Relaxed structures: TiNi4Au

In TiNi4Au at 10 GPa, every Au atom was replaced by Cu, Ag or Pt. Each began in the structure of TiNi4Au, and the atoms and the lattice relaxed at 10 GPa within its symmetry.

TiNi4Au (F-43m), at 10 GPa, relaxed in vdW-DF3-opt2 (Quantum ESPRESSO):
{"group": "F-43m", "cell": {"a": 6.559}, "sites": [["Au", "4c", 0.25, 0.25, 0.25], ["Ni", "16e", 0.125, 0.125, 0.625], ["Ti", "4a", 0, 0, 0]]}

TiNi4Au (F-43m), at 10 GPa, relaxed in WC (SIESTA):
{"group": "F-43m", "cell": {"a": 6.539}, "sites": [["Au", "4c", 0.25, 0.25, 0.25], ["Ni", "16e", 0.125, 0.125, 0.625], ["Ti", "4a", 0, 0, 0]]}

TiNi4Cu (F-43m), at 10 GPa, relaxed in r2SCAN (VASP):
{"group": "F-43m", "cell": {"a": 6.434}, "sites": [["Cu", "4c", 0.25, 0.25, 0.25], ["Ni", "16e", 0.1245, 0.1245, 0.6245], ["Ti", "4a", 0, 0, 0]]}

TiNi4Cu (F-43m), at 10 GPa, relaxed in PBEsol (VASP):
{"group": "F-43m", "cell": {"a": 6.412}, "sites": [["Cu", "4c", 0.25, 0.25, 0.25], ["Ni", "16e", 0.1245, 0.1245, 0.6245], ["Ti", "4a", 0, 0, 0]]}

TiNi4Cu (F-43m), at 10 GPa, relaxed in vdW-DF3-opt2 (Quantum ESPRESSO):
{"group": "F-43m", "cell": {"a": 6.439}, "sites": [["Cu", "4c", 0.25, 0.25, 0.25], ["Ni", "16e", 0.1245, 0.1245, 0.6245], ["Ti", "4a", 0, 0, 0]]}

TiNi4Ag (F-43m), at 10 GPa, relaxed in r2SCAN (VASP):
{"group": "F-43m", "cell": {"a": 6.55}, "sites": [["Ag", "4c", 0.25, 0.25, 0.25], ["Ni", "16e", 0.1249, 0.1249, 0.6249], ["Ti", "4a", 0, 0, 0]]}

TiNi4Ag (F-43m), at 10 GPa, relaxed in PBEsol (VASP):
{"group": "F-43m", "cell": {"a": 6.52}, "sites": [["Ag", "4c", 0.25, 0.25, 0.25], ["Ni", "16e", 0.1249, 0.1249, 0.6249], ["Ti", "4a", 0, 0, 0]]}

TiNi4Ag (F-43m), at 10 GPa, relaxed in vdW-DF3-opt2 (Quantum ESPRESSO):
{"group": "F-43m", "cell": {"a": 6.554}, "sites": [["Ag", "4c", 0.25, 0.25, 0.25], ["Ni", "16e", 0.1249, 0.1249, 0.6249], ["Ti", "4a", 0, 0, 0]]}

TiNi4Pt (F-43m), at 10 GPa, relaxed in r2SCAN (VASP):
{"group": "F-43m", "cell": {"a": 6.506}, "sites": [["Ni", "16e", 0.1246, 0.1246, 0.6246], ["Pt", "4c", 0.25, 0.25, 0.25], ["Ti", "4a", 0, 0, 0]]}

TiNi4Pt (F-43m), at 10 GPa, relaxed in PBEsol (VASP):
{"group": "F-43m", "cell": {"a": 6.479}, "sites": [["Ni", "16e", 0.1247, 0.1247, 0.6247], ["Pt", "4c", 0.25, 0.25, 0.25], ["Ti", "4a", 0, 0, 0]]}

TiNi4Pt (F-43m), at 10 GPa, relaxed in vdW-DF3-opt2 (Quantum ESPRESSO):
{"group": "F-43m", "cell": {"a": 6.511}, "sites": [["Ni", "16e", 0.1247, 0.1247, 0.6247], ["Pt", "4c", 0.25, 0.25, 0.25], ["Ti", "4a", 0, 0, 0]]}

TiNi4Pt (F-43m), at 10 GPa, relaxed in WC (SIESTA):
{"group": "F-43m", "cell": {"a": 6.491}, "sites": [["Ni", "16e", 0.1247, 0.1247, 0.6247], ["Pt", "4c", 0.25, 0.25, 0.25], ["Ti", "4a", 0, 0, 0]]}
